Relaxed structures: NbCo4Al

In NbCo4Al, one Al atom in 4 was replaced by Zn, Ge or Cd. All runs used one cell of 24 atoms, in which the atoms and the lattice relaxed.

NbCo4Al (F-43m), spin-polarized, relaxed in r2SCAN:
{"group": "F-43m", "cell": {"a": 6.689}, "sites": [["Al", "4d", 0.25, 0.25, 0.75], ["Co", "16e", 0.1252, 0.1252, 0.3748], ["Nb", "4a", 0, 0, 0]]}

NbCo4Al (F-43m), spin-polarized, relaxed in HSE06:
{"group": "F-43m", "cell": {"a": 6.847}, "sites": [["Al", "4d", 0.25, 0.25, 0.75], ["Co", "16e", 0.1261, 0.1261, 0.3739], ["Nb", "4a", 0, 0, 0]]}

NbCo4Al (F-43m), spin-polarized, relaxed in HSE12s:
{"group": "F-43m", "cell": {"a": 7.056}, "sites": [["Al", "4d", 0.25, 0.25, 0.75], ["Co", "16e", 0.1271, 0.1271, 0.3729], ["Nb", "4a", 0, 0, 0]]}

Zn substituting for Al in NbCo4Al (F-43m), 1 in 4, spin-polarized, relaxed in r2SCAN:
{"group": "P-43m", "cell": {"a": 6.687}, "sites": [["Al", "3d", 0, 0, 0.5], ["Co", "4e", 0.1251, 0.1251, 0.1251], ["Co", "12i", 0.1247, 0.3752, 0.3752], ["Nb", "4e", 0.2545, 0.2545, 0.7455], ["Zn", "1b", 0.5, 0.5, 0.5]]}

Zn substituting for Al in NbCo4Al (F-43m), 1 in 4, spin-polarized, relaxed in PBEsol:
{"group": "P-43m", "cell": {"a": 6.557}, "sites": [["Al", "3d", 0, 0, 0.5], ["Co", "4e", 0.1257, 0.1257, 0.1257], ["Co", "12i", 0.1254, 0.3734, 0.3734], ["Nb", "4e", 0.2523, 0.2523, 0.7477], ["Zn", "1b", 0.5, 0.5, 0.5]]}

Zn substituting for Al in NbCo4Al (F-43m), 1 in 4, spin-polarized, relaxed in HSE06:
{"group": "P-43m", "cell": {"a": 6.835}, "sites": [["Al", "3d", 0, 0, 0.5], ["Co", "4e", 0.1245, 0.1245, 0.1245], ["Co", "12i", 0.1233, 0.3767, 0.3767], ["Nb", "4e", 0.2544, 0.2544, 0.7456], ["Zn", "1b", 0.5, 0.5, 0.5]]}

Zn substituting for Al in NbCo4Al (F-43m), 1 in 4, spin-polarized, relaxed in HSE12s:
{"group": "P-43m", "cell": {"a": 7.052}, "sites": [["Al", "3d", 0, 0, 0.5], ["Co", "4e", 0.123, 0.123, 0.123], ["Co", "12i", 0.1232, 0.3773, 0.3773], ["Nb", "4e", 0.2506, 0.2506, 0.7494], ["Zn", "1b", 0.5, 0.5, 0.5]]}

Ge substituting for Al in NbCo4Al (F-43m), 1 in 4, spin-polarized, relaxed in r2SCAN:
{"group": "P-43m", "cell": {"a": 6.688}, "sites": [["Al", "3d", 0, 0, 0.5], ["Co", "4e", 0.1248, 0.1248, 0.1248], ["Co", "12i", 0.1233, 0.3741, 0.3741], ["Ge", "1b", 0.5, 0.5, 0.5], ["Nb", "4e", 0.2508, 0.2508, 0.7492]]}

Ge substituting for Al in NbCo4Al (F-43m), 1 in 4, spin-polarized, relaxed in PBEsol:
{"group": "P-43m", "cell": {"a": 6.563}, "sites": [["Al", "3d", 0, 0, 0.5], ["Co", "4e", 0.1256, 0.1256, 0.1256], ["Co", "12i", 0.1246, 0.3732, 0.3732], ["Ge", "1b", 0.5, 0.5, 0.5], ["Nb", "4e", 0.2512, 0.2512, 0.7488]]}

Ge substituting for Al in NbCo4Al (F-43m), 1 in 4, spin-polarized, relaxed in HSE06:
{"group": "P-43m", "cell": {"a": 6.866}, "sites": [["Al", "3d", 0, 0, 0.5], ["Co", "4e", 0.1239, 0.1239, 0.1239], ["Co", "12i", 0.1229, 0.3756, 0.3756], ["Ge", "1b", 0.5, 0.5, 0.5], ["Nb", "4e", 0.2494, 0.2494, 0.7506]]}

Ge substituting for Al in NbCo4Al (F-43m), 1 in 4, spin-polarized, relaxed in HSE12s:
{"group": "P-43m", "cell": {"a": 7.04}, "sites": [["Al", "3d", 0, 0, 0.5], ["Co", "4e", 0.1232, 0.1232, 0.1232], ["Co", "12i", 0.1222, 0.3765, 0.3765], ["Ge", "1b", 0.5, 0.5, 0.5], ["Nb", "4e", 0.2501, 0.2501, 0.7499]]}

Cd substituting for Al in NbCo4Al (F-43m), 1 in 4, spin-polarized, relaxed in r2SCAN:
{"group": "P-43m", "cell": {"a": 6.721}, "sites": [["Al", "3d", 0, 0, 0.5], ["Cd", "1b", 0.5, 0.5, 0.5], ["Co", "4e", 0.1244, 0.1244, 0.1244], ["Co", "12i", 0.1211, 0.3735, 0.3735], ["Nb", "4e", 0.2495, 0.2495, 0.7505]]}

Cd substituting for Al in NbCo4Al (F-43m), 1 in 4, spin-polarized, relaxed in PBEsol:
{"group": "P-43m", "cell": {"a": 6.587}, "sites": [["Al", "3d", 0, 0, 0.5], ["Cd", "1b", 0.5, 0.5, 0.5], ["Co", "4e", 0.1257, 0.1257, 0.1257], ["Co", "12i", 0.1214, 0.3715, 0.3715], ["Nb", "4e", 0.2476, 0.2476, 0.7524]]}

Cd substituting for Al in NbCo4Al (F-43m), 1 in 4, spin-polarized, relaxed in HSE06:
{"group": "P-43m", "cell": {"a": 6.876}, "sites": [["Al", "3d", 0, 0, 0.5], ["Cd", "1b", 0.5, 0.5, 0.5], ["Co", "4e", 0.1232, 0.1232, 0.1232], ["Co", "12i", 0.1211, 0.3752, 0.3752], ["Nb", "4e", 0.2495, 0.2495, 0.7505]]}

Cd substituting for Al in NbCo4Al (F-43m), 1 in 4, spin-polarized, relaxed in HSE12s:
{"group": "P-43m", "cell": {"a": 7.083}, "sites": [["Al", "3d", 0, 0, 0.5], ["Cd", "1b", 0.5, 0.5, 0.5], ["Co", "4e", 0.1227, 0.1227, 0.1227], ["Co", "12i", 0.1216, 0.3766, 0.3766], ["Nb", "4e", 0.248, 0.248, 0.752]]}
